Relaxed structures: PbVO3Cl

Films of PbVO3Cl with (001) faces were cut to different thicknesses. Each has the bulk's composition, and bare surfaces. The in-plane lattice was held at the bulk's, and all atoms relaxed.

PbVO3Cl (Pnma), relaxed in r2SCAN+rVV10:
{"group": "Pnma", "cell": {"a": 10.025, "b": 5.247, "c": 7.095}, "sites": [["Cl", "4c", 0.105, 0.75, 0.9462], ["O", "4c", 0.1404, 0.25, 0.7312], ["O", "8d", 0.0893, 0.0062, 0.3874], ["Pb", "4c", 0.1741, 0.25, 0.1055], ["V", "4c", 0.0286, 0.25, 0.5686]]}

The (001) surface of PbVO3Cl (Pnma), 3.6 Å film, relaxed in r2SCAN:
12
Lattice="10.1956 0 0 0 5.2728 0 0 0 16.3175" pbc="T T F"
O 4.554 3.955 6.099
Cl 9.833 1.318 6.987
Pb 8.307 3.955 7.534
V 4.834 3.955 7.651
O 6.304 2.7 7.947
O 6.304 5.21 7.947
O 3.891 0.063 8.371
O 3.891 2.573 8.371
V 5.362 1.318 8.666
Pb 1.888 1.318 8.784
Cl 0.363 3.955 9.33
O 5.641 1.318 10.218

The (001) surface of PbVO3Cl (Pnma), 3.6 Å film, relaxed in PBEsol:
12
Lattice="10.0904 0 0 0 5.2464 0 0 0 16.3175" pbc="T T F"
O 4.473 3.935 6.1
Cl 9.706 1.312 7.006
Pb 8.243 3.935 7.536
V 4.779 3.935 7.653
O 6.249 2.687 7.934
O 6.249 5.182 7.934
O 3.841 0.064 8.384
O 3.841 2.559 8.384
V 5.312 1.312 8.665
Pb 1.847 1.312 8.781
Cl 0.384 3.935 9.312
O 5.617 1.312 10.217

The (001) surface of PbVO3Cl (Pnma), 3.6 Å film, relaxed in r2SCAN+rVV10:
12
Lattice="10.0277 0 0 0 5.2483 0 0 0 16.3175" pbc="T T F"
O 4.457 3.936 6.099
Cl 9.811 1.312 6.952
Pb 8.195 3.936 7.451
V 4.747 3.936 7.649
O 6.219 2.686 7.934
O 6.219 5.186 7.934
O 3.809 0.062 8.383
O 3.809 2.562 8.383
V 5.281 1.312 8.669
Pb 1.833 1.312 8.866
Cl 0.217 3.936 9.366
O 5.571 1.312 10.218

The (001) surface of PbVO3Cl (Pnma), 7.1 Å film, relaxed in r2SCAN:
24
Lattice="10.1956 0 0 0 5.2728 0 0 0 19.873" pbc="T T F"
O 3.705 3.955 6.486
O 6.032 2.671 7.538
O 6.032 5.238 7.538
Cl 9.224 1.318 7.716
V 4.658 3.955 7.759
Pb 1.964 1.318 7.852
V 5.509 1.318 8.523
Cl 1.047 3.955 8.594
O 4.028 0.034 8.866
O 4.028 2.603 8.866
Pb 8.403 3.955 8.917
O 6.544 1.318 9.801
O 1.447 1.318 10.072
O 9.126 0.034 11.007
O 9.126 2.603 11.007
Pb 3.305 3.955 10.956
Cl 6.145 3.955 11.279
V 0.411 1.318 11.35
Pb 7.062 1.318 12.021
V 9.756 3.955 12.114
Cl 4.126 1.318 12.157
O 0.934 2.671 12.335
O 0.934 5.238 12.335
O 8.803 3.955 13.387

The (001) surface of PbVO3Cl (Pnma), 7.1 Å film, relaxed in PBEsol:
24
Lattice="10.0904 0 0 0 5.2464 0 0 0 19.873" pbc="T T F"
O 3.657 3.935 6.463
O 5.989 2.663 7.525
O 5.989 5.207 7.525
V 4.611 3.935 7.742
Cl 9.128 1.312 7.765
Pb 1.931 1.312 7.856
V 5.458 1.312 8.507
Cl 1.033 3.935 8.61
O 3.978 0.037 8.848
O 3.978 2.587 8.848
Pb 8.303 3.935 8.95
O 6.489 1.312 9.791
O 1.444 1.312 10.082
Pb 3.258 3.935 10.923
O 9.023 0.037 11.025
O 9.023 2.587 11.025
Cl 6.078 3.935 11.263
V 0.412 1.312 11.366
Pb 6.976 1.312 12.017
Cl 4.083 1.312 12.108
V 9.656 3.935 12.132
O 0.943 2.663 12.348
O 0.943 5.207 12.348
O 8.703 3.935 13.41

The (001) surface of PbVO3Cl (Pnma), 7.1 Å film, relaxed in r2SCAN+rVV10:
24
Lattice="10.0277 0 0 0 5.2483 0 0 0 19.873" pbc="T T F"
O 3.635 3.936 6.493
O 5.973 2.665 7.561
O 5.973 5.208 7.561
Cl 9.05 1.312 7.719
Pb 1.925 1.312 7.819
V 4.58 3.936 7.773
V 5.436 1.312 8.541
Cl 1.024 3.936 8.605
O 3.956 0.039 8.866
O 3.956 2.585 8.866
Pb 8.195 3.936 8.906
O 6.462 1.312 9.824
O 1.448 1.312 10.049
O 8.97 0.039 11.007
O 8.97 2.585 11.007
Pb 3.181 3.936 10.967
V 0.422 1.312 11.332
Cl 6.038 3.936 11.268
Pb 6.939 1.312 12.054
V 9.594 3.936 12.1
Cl 4.036 1.312 12.154
O 0.959 2.665 12.312
O 0.959 5.208 12.312
O 8.648 3.936 13.38

The (001) surface of PbVO3Cl (Pnma), 7.1 Å film, relaxed in HSE06:
24
Lattice="10.5171 0 0 0 5.2563 0 0 0 19.873" pbc="T T F"
O 3.783 3.942 6.509
O 6.091 2.643 7.45
O 6.091 5.242 7.45
Cl 9.631 1.314 7.699
V 4.787 3.942 7.718
Pb 2.039 1.314 7.954
V 5.627 1.314 8.474
Cl 1.126 3.942 8.632
O 4.183 0.02 8.883
O 4.183 2.608 8.883
Pb 8.858 3.942 8.946
O 6.705 1.314 9.699
O 1.447 1.314 10.174
Pb 3.599 3.942 10.927
O 9.441 0.02 10.99
O 9.441 2.608 10.99
Cl 6.384 3.942 11.241
V 0.369 1.314 11.399
Pb 7.298 1.314 11.919
Cl 4.372 1.314 12.174
V 10.045 3.942 12.155
O 0.832 2.643 12.423
O 0.832 5.242 12.423
O 9.042 3.942 13.364

The (001) surface of PbVO3Cl (Pnma), 10.7 Å film, relaxed in r2SCAN:
36
Lattice="10.1956 0 0 0 5.2728 0 0 0 23.4286" pbc="T T F"
O 4.008 3.955 6.449
Cl 9.346 1.318 7.673
O 6.266 2.686 7.66
O 6.266 5.224 7.66
V 4.868 3.955 7.783
Pb 2.143 1.318 7.863
Cl 1.181 3.955 8.457
V 5.663 1.318 8.613
O 4.164 0.038 8.847
O 4.164 2.599 8.847
Pb 8.47 3.955 8.753
O 6.562 1.318 9.956
O 1.498 1.318 10.129
O 9.368 2.681 10.862
Pb 3.433 3.955 10.929
O 9.368 5.229 10.862
V 0.271 1.318 11.214
Cl 6.185 3.955 11.297
Cl 4.01 1.318 12.132
V 9.925 3.955 12.214
Pb 6.762 1.318 12.499
O 0.827 0.044 12.566
O 0.827 2.592 12.566
O 8.698 3.955 13.3
O 3.633 3.955 13.473
O 6.032 2.674 14.581
O 6.032 5.235 14.581
Pb 1.726 1.318 14.675
V 4.532 3.955 14.815
Cl 9.015 1.318 14.971
V 5.328 1.318 15.645
Pb 8.052 3.955 15.565
O 3.93 0.049 15.769
O 3.93 2.587 15.769
Cl 0.849 3.955 15.756
O 6.188 1.318 16.98

The (001) surface of PbVO3Cl (Pnma), 10.7 Å film, relaxed in PBEsol:
36
Lattice="10.0904 0 0 0 5.2464 0 0 0 23.4286" pbc="T T F"
O 3.991 3.935 6.448
Cl 9.276 1.312 7.697
O 6.244 2.674 7.682
O 6.244 5.195 7.682
V 4.839 3.935 7.795
Pb 2.118 1.312 7.871
Cl 1.18 3.935 8.467
V 5.625 1.312 8.632
Pb 8.395 3.935 8.762
O 4.129 0.04 8.85
O 4.129 2.583 8.85
O 6.509 1.312 9.99
O 1.505 1.312 10.134
O 9.267 2.671 10.857
Pb 3.403 3.935 10.927
O 9.267 5.198 10.857
V 0.272 1.312 11.218
Cl 6.133 3.935 11.299
Cl 3.957 1.312 12.13
V 9.819 3.935 12.211
Pb 6.687 1.312 12.501
O 0.824 0.048 12.571
O 0.824 2.575 12.571
O 8.586 3.935 13.294
O 3.582 3.935 13.438
O 5.962 2.664 14.578
O 5.962 5.206 14.578
Pb 1.695 1.312 14.667
V 4.465 3.935 14.797
Cl 8.91 1.312 14.962
V 5.251 1.312 15.633
Pb 7.973 3.935 15.558
O 3.846 0.051 15.746
O 3.846 2.572 15.746
Cl 0.814 3.935 15.732
O 6.1 1.312 16.981

The (001) surface of PbVO3Cl (Pnma), 10.7 Å film, relaxed in r2SCAN+rVV10:
36
Lattice="10.0277 0 0 0 5.2483 0 0 0 23.4286" pbc="T T F"
O 3.833 3.936 6.491
O 6.128 2.673 7.648
O 6.128 5.199 7.648
Cl 9.151 1.312 7.702
Pb 2.062 1.312 7.843
V 4.729 3.936 7.804
Cl 1.125 3.936 8.506
V 5.548 1.312 8.622
Pb 8.256 3.936 8.793
O 4.058 0.039 8.882
O 4.058 2.585 8.882
O 6.487 1.312 9.94
O 1.477 1.312 10.117
O 9.176 2.663 10.884
O 9.176 5.209 10.884
Pb 3.313 3.936 10.959
V 0.271 1.312 11.22
Cl 6.08 3.936 11.285
Cl 3.948 1.312 12.143
V 9.757 3.936 12.209
O 0.852 0.039 12.545
Pb 6.714 1.312 12.47
O 0.852 2.585 12.545
O 8.55 3.936 13.312
O 3.54 3.936 13.489
O 5.97 2.664 14.546
O 5.97 5.209 14.546
Pb 1.772 1.312 14.635
V 4.48 3.936 14.806
Cl 8.903 1.312 14.923
V 5.299 1.312 15.624
Pb 7.965 3.936 15.586
Cl 0.877 3.936 15.726
O 3.899 0.049 15.78
O 3.899 2.575 15.78
O 6.194 1.312 16.938

The (001) surface of PbVO3Cl (Pnma), 10.7 Å film, relaxed in HSE06:
36
Lattice="10.5171 0 0 0 5.2563 0 0 0 23.4286" pbc="T T F"
O 4.298 3.942 6.396
Cl 9.726 1.314 7.626
O 6.47 2.669 7.659
V 5.115 3.942 7.736
O 6.47 5.216 7.659
Pb 2.322 1.314 7.925
Cl 1.275 3.942 8.408
V 5.844 1.314 8.599
Pb 8.919 3.942 8.699
O 4.351 0.03 8.799
O 4.351 2.598 8.799
O 6.684 1.314 9.953
O 1.536 1.314 10.182
O 9.742 2.677 10.827
O 9.742 5.207 10.827
Pb 3.671 3.942 10.874
V 0.29 1.314 11.219
Cl 6.369 3.942 11.328
Cl 4.148 1.314 12.1
V 10.227 3.942 12.209
O 0.775 0.049 12.601
Pb 6.846 1.314 12.554
O 0.775 2.579 12.601
O 8.981 3.942 13.247
O 3.833 3.942 13.475
O 6.166 2.658 14.629
O 6.166 5.226 14.629
Pb 1.598 1.314 14.729
V 4.673 3.942 14.829
Cl 9.242 1.314 15.021
Pb 8.195 3.942 15.504
V 5.402 1.314 15.693
O 4.047 0.041 15.77
O 4.047 2.588 15.77
Cl 0.791 3.942 15.802
O 6.22 1.314 17.033
